Computed properties of PdCu6Ge (P-6m2)

The starting structure is a calculated one from the Alexandria database (agm003762074).

We optimised the atoms and lattice with plane-wave r2SCAN in our DFT code, keeping the symmetry. For comparison we relaxed it with PBEsol (our DFT code) and the machine-learned potential MACE-MPA-0.

Computing times, on virtual CPUs of a shared AMD EPYC server
Method | k-points | One run
r2SCAN (our DFT code) | 8×8×9 | 82 s on 1 CPU
PBEsol (our DFT code) | 8×8×9 | 55 s on 1 CPU
r2SCAN+rVV10 (VASP) | 8×8×9 | not given
r2SCAN-L (VASP) | 8×8×9 | not given
HSE06 (our DFT code) | 7×7×7 | 90 s on 6 CPUs
HISS (our DFT code) | 7×7×7 | 86 s on 6 CPUs
MACE-MPA-0 | n/a | under 1 s on 1 CPU
One run is the wall time to compute the 8-atom cell from scratch, at fixed geometry with those k-points, plus any analysis of its bands, orbitals and charges, which differs between methods.

The resistivity is only the part that phonons cause in a perfect, ordered crystal, by the Boltzmann equation with harmonic phonons and no thermal expansion. In tests, half of 74 compounds measured 1.1 to 2 times r2SCAN's value, or 1.2 to 2.1 times PBEsol's, in part from their defects. A quarter measured more, carbides often several times as much, and a few about a third less than was computed. The mean over directions is the inverse of the mean conductivity, and is near a polycrystal's value. The density of states is a broadened average over interpolated bands, and can be 20% or more from the value at the Fermi level itself.

The crystal is hexagonal (P-6m2). Its primitive cell in extended XYZ format, in Å:
8
Lattice="5.2034 0 0 -2.6017 4.5063 0 0 0 4.2162" pbc="T T T"
Cu 1.318 2.243 0
Cu 3.885 2.243 0
Cu 2.602 0.02 0
Cu 3.873 0.768 2.108
Cu 1.33 0.768 2.108
Cu 2.602 2.97 2.108
Ge 0 3.004 2.108
Pd 0 0 0

Formation energy (eV/atom): r2SCAN gives −0.047, PBEsol gives −0.073, MACE-MPA-0 gives −0.047
Volume per atom (Å³): r2SCAN gives 12.36, PBEsol gives 12.20, MACE-MPA-0 gives 12.86
Resistivity from phonons at 300 K (mean over directions), in μΩ cm: r2SCAN gives 8.78, PBEsol gives 8.07
Bulk modulus (GPa): PBEsol gives 164, MACE-MPA-0 gives 131
Density of states at E_F (states/eV per atom): r2SCAN gives 0.28, PBEsol gives 0.28

It has no band gap in r2SCAN. It has none in HSE06 or HISS either.

At 0 K, r2SCAN finds no imaginary vibration in a supercell of 96 atoms.